Relaxed structures: MgPbI4

One point defect at a time was put into MgPbI4: Mg vacancy; I vacancy (next to 3 Pb); Pb vacancy. The perfect cell has 24 atoms. Its lattice was held, and the atoms relaxed.

MgPbI4 (P-3m1), relaxed in PBE+D3(BJ) (VASP):
{"group": "P-3m1", "cell": {"a": 4.295, "c": 14.027}, "sites": [["I", "2d", "1/3", "2/3", 0.355], ["I", "2d", "1/3", "2/3", 0.8849], ["Mg", "1a", 0, 0, 0], ["Pb", "1b", 0, 0, 0.5]]}

A neutral Mg vacancy in MgPbI4 (P-3m1), 24-atom cell, spin-polarized, relaxed in PBE+D3(BJ) (VASP):
{"group": "P-3m1", "cell": {"a": 8.59, "c": 14.027}, "sites": [["I", "2d", "1/3", "2/3", 0.3542], ["I", "2d", "1/3", "2/3", 0.8804], ["I", "6i", 0.1665, 0.3329, 0.6451], ["I", "6i", 0.1724, 0.3448, 0.1125], ["Mg", "3e", 0, 0.5, 0], ["Pb", "1b", 0, 0, 0.5], ["Pb", "3f", 0, 0.5, 0.5]]}

A neutral I vacancy (next to 3 Pb) in MgPbI4 (P-3m1), 24-atom cell, spin-polarized, relaxed in PBE+D3(BJ) (VASP):
{"group": "P3m1", "cell": {"a": 8.59, "c": 14.027}, "sites": [["I", "1a", 0, 0, 0.8864], ["I", "1b", "1/3", "2/3", 0.1165], ["I", "1b", "1/3", "2/3", 0.6231], ["I", "3d", 0.0001, 0.5, 0.8863], ["I", "3d", 0.3321, 0.1661, 0.1172], ["I", "3d", 0.333, 0.1665, 0.6474], ["I", "3d", 0.5004, 0.0007, 0.3578], ["Mg", "1c", "2/3", "1/3", 0.0019], ["Mg", "3d", "1/6", "1/3", 0.0014], ["Pb", "1c", "2/3", "1/3", 0.5019], ["Pb", "3d", 0.151, 0.302, 0.495]]}

A neutral Pb vacancy in MgPbI4 (P-3m1), 24-atom cell, spin-polarized, relaxed in PBE+D3(BJ) (VASP):
{"group": "P-3m1", "cell": {"a": 8.59, "c": 14.027}, "sites": [["I", "2d", "1/3", "2/3", 0.3572], ["I", "2d", "1/3", "2/3", 0.885], ["I", "6i", 0.1589, 0.3177, 0.6325], ["I", "6i", 0.1663, 0.3325, 0.1159], ["Mg", "1a", 0, 0, 0], ["Mg", "3e", 0, 0.5, 0], ["Pb", "3f", 0, 0.5, 0.5]]}
